Relaxed structures: NpBr3

In NpBr3, every Br atom was replaced by Cl or I. Each began in the structure of NpBr3, and the atoms and the lattice relaxed within its symmetry.

NpBr3 (P63/m), spin-polarized, relaxed in PBEsol+U (VASP):
{"group": "P6_3/m", "cell": {"a": 7.841, "c": 4.411}, "sites": [["Br", "6h", 0.0854, 0.386, 0.75], ["Np", "2c", "1/3", "2/3", 0.25]]}

NpBr3 (P63/m), spin-polarized, relaxed in N12 (VASP):
{"group": "P6_3/m", "cell": {"a": 7.867, "c": 4.428}, "sites": [["Br", "6h", 0.0868, 0.39, 0.75], ["Np", "2c", "1/3", "2/3", 0.25]]}

NpCl3 (P63/m), spin-polarized, relaxed in PBEsol+U (VASP):
{"group": "P6_3/m", "cell": {"a": 7.353, "c": 4.268}, "sites": [["Cl", "6h", 0.0855, 0.3884, 0.75], ["Np", "2c", "1/3", "2/3", 0.25]]}

NpCl3 (P63/m), spin-polarized, relaxed in N12 (VASP):
{"group": "P6_3/m", "cell": {"a": 7.362, "c": 4.279}, "sites": [["Cl", "6h", 0.0858, 0.3922, 0.75], ["Np", "2c", "1/3", "2/3", 0.25]]}

NpCl3 (P63/m), spin-polarized, relaxed in HSE06 (VASP):
{"group": "P6_3/m", "cell": {"a": 7.424, "c": 4.313}, "sites": [["Cl", "6h", 0.0859, 0.3916, 0.75], ["Np", "2c", "1/3", "2/3", 0.25]]}

NpI3 (P63/m), spin-polarized, not the ground state, relaxed in PBEsol+U (VASP):
{"group": "P6_3/m", "cell": {"a": 8.609, "c": 4.594}, "sites": [["I", "6h", 0.0863, 0.3862, 0.75], ["Np", "2c", "1/3", "2/3", 0.25]]}

NpI3 (P63/m), spin-polarized, not the ground state, relaxed in r2SCAN (VASP):
{"group": "P6_3/m", "cell": {"a": 8.893, "c": 4.582}, "sites": [["I", "6h", 0.0919, 0.3914, 0.75], ["Np", "2c", "1/3", "2/3", 0.25]]}

NpI3 (P63/m), spin-polarized, not the ground state, relaxed in HSE06 (VASP):
{"group": "P6_3/m", "cell": {"a": 8.78, "c": 4.62}, "sites": [["I", "6h", 0.0901, 0.3909, 0.75], ["Np", "2c", "1/3", "2/3", 0.25]]}
